Relaxed structures: Pd2AuIn4

In Pd2AuIn4, every Pd atom was replaced by Ni, Cu or Ag. Each began in the structure of Pd2AuIn4, and the atoms and the lattice relaxed within its symmetry.

Pd2AuIn4 (C2/m), relaxed in vdW-DF3-opt2 (Quantum ESPRESSO):
{"group": "C2/m", "cell": {"a": 7.289, "b": 4.327, "c": 9.921, "beta": 104.21}, "sites": [["Au", "2a", 0, 0, 0], ["In", "4i", 0.1106, 0.5, 0.8472], ["In", "4i", 0.2007, 0, 0.5915], ["Pd", "4i", 0.0977, 0, 0.2902]]}

Pd2AuIn4 (C2/m), relaxed in vdW-DF3-opt1 (Quantum ESPRESSO):
{"group": "C2/m", "cell": {"a": 7.26, "b": 4.304, "c": 9.876, "beta": 104.21}, "sites": [["Au", "2a", 0, 0, 0], ["In", "4i", 0.1108, 0.5, 0.847], ["In", "4i", 0.2006, 0, 0.5918], ["Pd", "4i", 0.0978, 0, 0.2905]]}

Pd2AuIn4 (C2/m), relaxed in r2SCAN (our DFT code):
{"group": "C2/m", "cell": {"a": 7.297, "b": 4.313, "c": 9.898, "beta": 104.28}, "sites": [["Au", "2a", 0, 0, 0], ["In", "4i", 0.1109, 0.5, 0.8462], ["In", "4i", 0.2001, 0, 0.5914], ["Pd", "4i", 0.0977, 0, 0.2907]]}

Ni2AuIn4 (R-3m), relaxed in PBEsol (our DFT code):
{"group": "R-3m", "cell": {"a": 4.174, "c": 26.91}, "sites": [["Au", "3a", 0, 0, 0], ["In", "6c", 0, 0, 0.1987], ["In", "6c", 0, 0, 0.3896], ["Ni", "6c", 0, 0, 0.0972]]}

Cu2AuIn4 (C2/m), relaxed in PBEsol (our DFT code):
{"group": "C2/m", "cell": {"a": 7.408, "b": 4.295, "c": 9.225, "beta": 105.58}, "sites": [["Au", "2a", 0, 0, 0], ["Cu", "4i", 0.0976, 0, 0.2916], ["In", "4i", 0.1133, 0.5, 0.8415], ["In", "4i", 0.2, 0, 0.5995]]}

Ag2AuIn4 (C2/m), relaxed in PBEsol (our DFT code):
{"group": "C2/m", "cell": {"a": 8.059, "b": 4.063, "c": 9.917, "beta": 104.53}, "sites": [["Ag", "4i", 0.0929, 0, 0.2873], ["Au", "2a", 0, 0, 0], ["In", "4i", 0.1419, 0.5, 0.8631], ["In", "4i", 0.1818, 0, 0.5909]]}

Ag2AuIn4 (C2/m), relaxed in vdW-DF3-opt1 (Quantum ESPRESSO):
{"group": "C2/m", "cell": {"a": 8.032, "b": 4.122, "c": 9.979, "beta": 104.52}, "sites": [["Ag", "4i", 0.0937, 0, 0.2876], ["Au", "2a", 0, 0, 0], ["In", "4i", 0.139, 0.5, 0.863], ["In", "4i", 0.1836, 0, 0.5916]]}

Ag2AuIn4 (C2/m), relaxed in r2SCAN (our DFT code):
{"group": "C2/m", "cell": {"a": 8.083, "b": 4.122, "c": 10.005, "beta": 104.37}, "sites": [["Ag", "4i", 0.0938, 0, 0.2874], ["Au", "2a", 0, 0, 0], ["In", "4i", 0.1406, 0.5, 0.8642], ["In", "4i", 0.1823, 0, 0.5905]]}

Ag2AuIn4 (C2/m), held on the lattice of Pd2AuIn4, relaxed in PBEsol (our DFT code) (doubtful):
{"group": "C2/m", "cell": {"a": 7.343, "b": 4.239, "c": 9.815, "beta": 104.37}, "sites": [["Ag", "4i", 0.0959, 0, 0.2873], ["Au", "2a", 0, 0, 0], ["In", "4i", 0.1202, 0.5, 0.8603], ["In", "4i", 0.1963, 0, 0.5892]]}
